Relaxed structures: VRh2

The outermost plane of Rh on both faces of a (100) film of VRh2 was replaced by Ni, Cu or Pt. The film has 24 atoms in its cell. They relaxed, at the in-plane lattice that an earlier step gave it.

A (100) film of VRh2, about 10 Å thick, relaxed in PBEsol:
24
Lattice="4.0722 0 0 0 7.6551 0 0 0 22.8056" pbc="T T F"
Rh 1.018 2.241 6.632
Rh 1.018 7.204 7.221
V 1.018 4.679 7.315
V 3.054 0.883 7.741
Rh 3.054 3.429 7.976
Rh 3.054 6.02 8.554
Rh 1.018 1.649 9.138
Rh 1.018 4.338 9.654
V 1.018 6.864 9.732
V 3.054 2.965 10.414
Rh 3.054 0.489 10.52
Rh 3.054 5.423 11.148
Rh 1.018 2.232 11.658
Rh 1.018 7.166 12.286
V 1.018 4.69 12.392
V 3.054 0.791 13.074
Rh 3.054 3.317 13.152
Rh 3.054 6.006 13.668
Rh 1.018 1.635 14.252
Rh 1.018 4.226 14.83
V 1.018 6.772 15.065
V 3.054 2.976 15.49
Rh 3.054 0.451 15.585
Rh 3.054 5.415 16.173

A (100) film of VRh2, about 10 Å thick, relaxed in r2SCAN:
24
Lattice="4.0722 0 0 0 7.6551 0 0 0 22.8056" pbc="T T F"
Rh 1.018 2.204 6.567
Rh 1.018 7.14 7.13
V 1.018 4.634 7.27
V 3.054 0.846 7.719
Rh 3.054 3.411 7.937
Rh 3.054 6.036 8.568
Rh 1.018 1.654 9.097
Rh 1.018 4.364 9.61
V 1.018 6.903 9.668
V 3.054 2.984 10.416
Rh 3.054 0.511 10.542
Rh 3.054 5.408 11.173
Rh 1.018 2.247 11.632
Rh 1.018 7.144 12.263
V 1.018 4.671 12.39
V 3.054 0.752 13.137
Rh 3.054 3.291 13.196
Rh 3.054 6.001 13.709
Rh 1.018 1.619 14.237
Rh 1.018 4.244 14.868
V 1.018 6.81 15.086
V 3.054 3.021 15.536
Rh 3.054 0.515 15.676
Rh 3.054 5.451 16.238

A (100) film of VRh2, about 10 Å thick, with Ni for the outermost Rh, relaxed in PBEsol:
24
Lattice="4.0722 0 0 0 7.6551 0 0 0 22.5429" pbc="T T F"
Ni 1.018 2.198 6.663
Rh 1.018 7.242 7.112
V 1.018 4.666 7.191
V 3.054 0.854 7.666
Rh 3.054 3.362 7.769
Rh 3.054 5.967 8.397
Rh 1.018 1.654 9.038
Rh 1.018 4.328 9.514
V 1.018 6.853 9.577
V 3.054 2.962 10.254
Rh 3.054 0.492 10.413
Rh 3.054 5.412 11.001
Rh 1.018 2.243 11.542
Rh 1.018 7.163 12.13
V 1.018 4.693 12.289
V 3.054 0.802 12.966
Rh 3.054 3.327 13.029
Rh 3.054 6.001 13.505
Rh 1.018 1.689 14.146
Rh 1.018 4.293 14.774
V 1.018 6.801 14.876
Rh 3.054 0.413 15.431
V 3.054 2.989 15.352
Ni 3.054 5.457 15.88

A (100) film of VRh2, about 10 Å thick, with Ni for the outermost Rh, relaxed in r2SCAN:
24
Lattice="4.0722 0 0 0 7.6551 0 0 0 22.5429" pbc="T T F"
Ni 1.018 2.168 6.605
Rh 1.018 7.209 7.041
V 1.018 4.641 7.155
V 3.054 0.834 7.635
Rh 3.054 3.353 7.728
Rh 3.054 5.981 8.403
Rh 1.018 1.667 8.997
Rh 1.018 4.349 9.474
V 1.018 6.888 9.527
V 3.054 2.978 10.259
Rh 3.054 0.505 10.414
Rh 3.054 5.401 11.025
Rh 1.018 2.254 11.518
Rh 1.018 7.15 12.129
V 1.018 4.677 12.284
V 3.054 0.767 13.016
Rh 3.054 3.306 13.069
Rh 3.054 5.988 13.546
Rh 1.018 1.675 14.14
Rh 1.018 4.302 14.815
V 1.018 6.821 14.908
V 3.054 3.014 15.388
Rh 3.054 0.446 15.501
Ni 3.054 5.487 15.938

A (100) film of VRh2, about 10 Å thick, with Cu for the outermost Rh, relaxed in PBEsol:
24
Lattice="4.0722 0 0 0 7.6551 0 0 0 22.5429" pbc="T T F"
Cu 1.018 2.115 6.589
Rh 1.018 7.196 7.139
V 1.018 4.664 7.213
V 3.054 0.769 7.738
Rh 3.054 3.281 7.698
Rh 3.054 5.877 8.366
Rh 1.018 1.626 9.046
Rh 1.018 4.293 9.543
V 1.018 6.805 9.587
V 3.054 2.949 10.214
Rh 3.054 0.486 10.437
Rh 3.054 5.408 10.997
Rh 1.018 2.247 11.546
Rh 1.018 7.169 12.105
V 1.018 4.706 12.329
V 3.054 0.85 12.956
Rh 3.054 3.362 13
Rh 3.054 6.029 13.497
Rh 1.018 1.778 14.177
Rh 1.018 4.375 14.845
V 1.018 6.886 14.805
V 3.054 2.992 15.33
Rh 3.054 0.459 15.404
Cu 3.054 5.541 15.954

A (100) film of VRh2, about 10 Å thick, with Cu for the outermost Rh, relaxed in r2SCAN:
24
Lattice="4.0722 0 0 0 7.6551 0 0 0 22.5429" pbc="T T F"
Cu 1.018 2.135 6.523
Rh 1.018 7.214 7.079
V 1.018 4.683 7.184
Rh 3.054 3.307 7.648
V 3.054 0.793 7.695
Rh 3.054 5.924 8.381
Rh 1.018 1.643 9.004
Rh 1.018 4.319 9.512
V 1.018 6.84 9.554
V 3.054 2.97 10.203
Rh 3.054 0.497 10.427
Rh 3.054 5.399 11.024
Rh 1.018 2.256 11.518
Rh 1.018 7.158 12.116
V 1.018 4.685 12.34
V 3.054 0.815 12.989
Rh 3.054 3.337 13.031
Rh 3.054 6.013 13.538
Rh 1.018 1.731 14.162
V 1.018 6.862 14.848
Rh 1.018 4.348 14.895
V 3.054 2.972 15.359
Rh 3.054 0.442 15.464
Cu 3.054 5.52 16.02

A (100) film of VRh2, about 10 Å thick, with Pt for the outermost Rh, relaxed in PBEsol:
24
Lattice="4.0722 0 0 0 7.6551 0 0 0 22.5429" pbc="T T F"
Pt 1.018 2.212 6.482
Rh 1.018 7.211 7.098
V 1.018 4.748 7.174
V 3.054 0.891 7.593
Rh 3.054 3.456 7.78
Rh 3.054 6.037 8.432
Rh 1.018 1.657 9.026
Rh 1.018 4.351 9.507
V 1.018 6.874 9.612
V 3.054 2.976 10.253
Rh 3.054 0.498 10.391
Rh 3.054 5.421 11.015
Rh 1.018 2.234 11.528
Rh 1.018 7.158 12.152
V 1.018 4.679 12.29
V 3.054 0.781 12.931
Rh 3.054 3.304 13.036
Rh 3.054 5.998 13.517
Rh 1.018 1.618 14.111
Rh 1.018 4.199 14.763
V 1.018 6.764 14.95
Rh 3.054 0.445 15.445
V 3.054 2.907 15.369
Pt 3.054 5.443 16.061

A (100) film of VRh2, about 10 Å thick, with Pt for the outermost Rh, relaxed in r2SCAN:
24
Lattice="4.0722 0 0 0 7.6551 0 0 0 22.5429" pbc="T T F"
Pt 1.018 2.176 6.417
Rh 1.018 7.16 7.024
V 1.018 4.714 7.14
V 3.054 0.866 7.563
Rh 3.054 3.443 7.742
Rh 3.054 6.05 8.441
Rh 1.018 1.665 8.987
Rh 1.018 4.369 9.471
V 1.018 6.91 9.558
V 3.054 2.992 10.257
Rh 3.054 0.514 10.403
Rh 3.054 5.408 11.038
Rh 1.018 2.247 11.505
Rh 1.018 7.141 12.14
V 1.018 4.663 12.286
V 3.054 0.745 12.985
Rh 3.054 3.286 13.072
Rh 3.054 5.99 13.556
Rh 1.018 1.605 14.102
Rh 1.018 4.213 14.801
V 1.018 6.789 14.98
V 3.054 2.941 15.403
Rh 3.054 0.495 15.519
Pt 3.054 5.479 16.126
